Relaxed structures: Sc2GaAl3N6

In Sc2GaAl3N6, every Sc atom was replaced by Y or In. Each began in the structure of Sc2GaAl3N6, and the atoms and the lattice relaxed within its symmetry.

Sc2GaAl3N6 (P3m1), relaxed in PW91 (SIESTA):
{"group": "P3m1", "cell": {"a": 3.032, "c": 14.728}, "sites": [["Al", "1b", "1/3", "2/3", 0.1651], ["Al", "1b", "1/3", "2/3", 0.6694], ["Al", "1c", "2/3", "1/3", 0.8286], ["Ga", "1a", 0, 0, 0.5054], ["N", "1a", 0, 0, 0.2432], ["N", "1a", 0, 0, 0.7492], ["N", "1b", "1/3", "2/3", 0.423], ["N", "1b", "1/3", "2/3", 0.9064], ["N", "1c", "2/3", "1/3", 0.0876], ["N", "1c", "2/3", "1/3", 0.5919], ["Sc", "1a", 0, 0, 0.9968], ["Sc", "1c", "2/3", "1/3", 0.3335]]}

In2GaAl3N6 (P3m1), relaxed in LDA (VASP):
{"group": "P3m1", "cell": {"a": 3.002, "c": 14.882}, "sites": [["Al", "1b", "1/3", "2/3", 0.1654], ["Al", "1b", "1/3", "2/3", 0.669], ["Al", "1c", "2/3", "1/3", 0.8235], ["Ga", "1a", 0, 0, 0.5111], ["In", "1a", 0, 0, 0.9944], ["In", "1c", "2/3", "1/3", 0.3364], ["N", "1a", 0, 0, 0.2393], ["N", "1a", 0, 0, 0.7462], ["N", "1b", "1/3", "2/3", 0.4328], ["N", "1b", "1/3", "2/3", 0.8972], ["N", "1c", "2/3", "1/3", 0.0915], ["N", "1c", "2/3", "1/3", 0.5933]]}

In2GaAl3N6 (P3m1), relaxed in PW91 (SIESTA):
{"group": "P3m1", "cell": {"a": 3.068, "c": 15.219}, "sites": [["Al", "1b", "1/3", "2/3", 0.1651], ["Al", "1b", "1/3", "2/3", 0.6694], ["Al", "1c", "2/3", "1/3", 0.8233], ["Ga", "1a", 0, 0, 0.5115], ["In", "1a", 0, 0, 0.9941], ["In", "1c", "2/3", "1/3", 0.3361], ["N", "1a", 0, 0, 0.2383], ["N", "1a", 0, 0, 0.7464], ["N", "1b", "1/3", "2/3", 0.4331], ["N", "1b", "1/3", "2/3", 0.8962], ["N", "1c", "2/3", "1/3", 0.0921], ["N", "1c", "2/3", "1/3", 0.5946]]}

Y2GaAl3N6 (P3m1), held on the lattice of Sc2GaAl3N6, relaxed in LDA (VASP):
{"group": "P3m1", "cell": {"a": 2.977, "c": 14.469}, "sites": [["Al", "1b", "1/3", "2/3", 0.1656], ["Al", "1b", "1/3", "2/3", 0.6684], ["Al", "1c", "2/3", "1/3", 0.8203], ["Ga", "1a", 0, 0, 0.5128], ["N", "1a", 0, 0, 0.2393], ["N", "1a", 0, 0, 0.7446], ["N", "1b", "1/3", "2/3", 0.4368], ["N", "1b", "1/3", "2/3", 0.8936], ["N", "1c", "2/3", "1/3", 0.0927], ["N", "1c", "2/3", "1/3", 0.5946], ["Y", "1a", 0, 0, 0.9928], ["Y", "1c", "2/3", "1/3", 0.3384]]}
